MnCu3Zn4 (P4/mmm)

This crystal was derived from MnAg3Zn4 (P4/mmm) by replacing Ag by Cu.

Method
The geometry is from PBEsol (VASP, 520 eV cutoff) under symmetry constraints. Single-point runs followed with TPSS (Quantum ESPRESSO). Values from the machine-learned potential MACE-MPA-0 follow a separate relaxation.

Computing times, on virtual CPUs of a shared AMD EPYC server
Method | k-points | One run
PBEsol (VASP) | 13×13×3 | not given
TPSS (Quantum ESPRESSO) | 13×13×3 | 43 min on 16 CPUs
MACE-MPA-0 | n/a | under 1 s on 1 CPU
PBEsol+DMFT (w2dynamics) | 14×14×2 | not given
One run is the wall time to compute the 8-atom cell from scratch, at fixed geometry with those k-points, plus any analysis of its bands, orbitals and charges, which differs between methods. DMFT's k-points and times are for primitive cells, which can have fewer atoms, and one run covers its bands and all the iterations of its loop.

The formation energy's elemental references include antiferromagnetic fcc Mn. The anisotropy is the energy with the spins across an axis, as a mean over such directions, less that with them along it. Here that axis is the crystal's main axis of symmetry. It is the spin-orbit part alone, with no dipolar or shape energy, for a perfectly ordered crystal at 0 K, from the magnetic force theorem on a finer k-mesh than the one listed (in the first method, 24×24×5). In tests on 17 metals, PBEsol gave the measured sign for 16, but came within a factor of two for only 10. The spins were started parallel, and another order may lie lower.

Properties
Method | Formation energy (eV/atom) | Spin moment per atom (μB) | Volume per atom (Å³) | Magnetocrystalline anisotropy (positive for an easy axis), in meV/atom
PBEsol | −0.055 | 0.33 | 12.44 | 0.048
MACE-MPA-0 | −0.059 | n/a | 13.14 | n/a
TPSS | n/a | 0.06 | n/a | n/a

It has no band gap in PBEsol. Dynamical mean-field theory (PBEsol+DMFT in w2dynamics; U = 6 eV and J = 0.76 eV on Mn d) describes the paramagnet at 600 K. Such results depend on U and J. The paramagnet is a bad metal, in which d electrons of Mn scatter too strongly to form quasiparticles, so it has no mass enhancement. It has unscreened d moments of up to 2.6 μB.

Stability
At 0 K, MACE-MPA-0 finds no imaginary vibration in a supercell of 32 atoms.

Structure
data_MnCu3Zn4
_symmetry_space_group_name_H-M 'P4/mmm'
_symmetry_Int_Tables_number 123
_cell_length_a 2.699
_cell_length_b 2.699
_cell_length_c 13.655
_cell_angle_alpha 90
_cell_angle_beta 90
_cell_angle_gamma 90
loop_
_atom_site_label
_atom_site_fract_x
_atom_site_fract_y
_atom_site_fract_z
Mn1 0 0 0
Zn1 0.5 0.5 0.1277
Zn2 0.5 0.5 0.3758
Cu1 0 0 0.5
Cu2 0 0 0.252